TiWMo4Cr2C8 (Fmm2)

This crystal was built from WMo2CrC4 (Pmm2; itself made from WMoC2 by substitution) by rearranging the Mo and W atoms into a pattern of space group Pmm2, then replacing 50% of the W by Ti in an ordered pattern.

Method
VASP relaxed the cell in PBEsol, with PBE PAW potentials (C, Ti_sv, Cr_pv, Mo_sv, W_sv), a 520 eV cutoff, Gaussian smearing of 0.1 eV. A copy was also relaxed with the machine-learned potential MACE-MPA-0.

Computing times, on virtual CPUs of a shared Intel Xeon server
Method | k-points | One run
PBEsol (VASP) | 7×7×7 | not given
r2SCAN (VASP) | 7×7×7 | not given
mBEEF (VASP) | 7×7×7 | not given
MACE-MPA-0 | n/a | under 1 s on 1 CPU
PBEsol+DMFT (w2dynamics) | 8×8×8 | 31 min on 16 CPUs
One run is the wall time to compute the 16-atom cell from scratch, at fixed geometry with those k-points, plus any analysis of its bands, orbitals and charges, which differs between methods. DMFT's k-points and times are for primitive cells, which can have fewer atoms, and one run covers its bands and all the iterations of its loop.

The properties listed below are for a state with no moment on Cr. The formation energy's elemental references include diamond-cubic C. The density of states is a broadened average over interpolated bands, and can be 20% or more from the value at the Fermi level itself.

Structure
Orthorhombic, Fmm2 (No. 42), with a = 5.727 Å, b = 11.018 Å, c = 9.853 Å
C 16e (0.251, 0.1289, 0.004), 8c (0, 0.3675, 0.245), 8c (0, 0.1293, 0.247)
Cr 8b (1/4, 1/4, 0.166)
Mo 8c (0, 0.2515, 0.418), 8d (0.251, 0, 0.168)
Ti 4a (0, 0, 0.916)
W 4a (0, 0, 0.417)

Stability
At 0 K, MACE-MPA-0 finds no imaginary vibration at the zone centre.

Properties
Property | PBEsol | MACE-MPA-0
Formation energy (eV/atom) | −0.144 | −0.060
Volume per atom (Å³) | 9.71 | 9.89
Bulk modulus (GPa) | n/a | 337
Density of states within 0.4 eV of E_F (states/eV per atom) | 0.46 | n/a

It has no band gap in PBEsol. Dynamical mean-field theory (PBEsol+DMFT in w2dynamics; U = 4.5 eV and J = 0.7 eV on Cr d; U = 3.2 eV and J = 0.53 eV on Mo d; U = 3.7 eV and J = 0.57 eV on Ti d) describes the paramagnet at 600 K. Such results depend on U and J. The paramagnet is a Fermi liquid. It has a mass enhancement of 1.1 and no large unscreened d moment.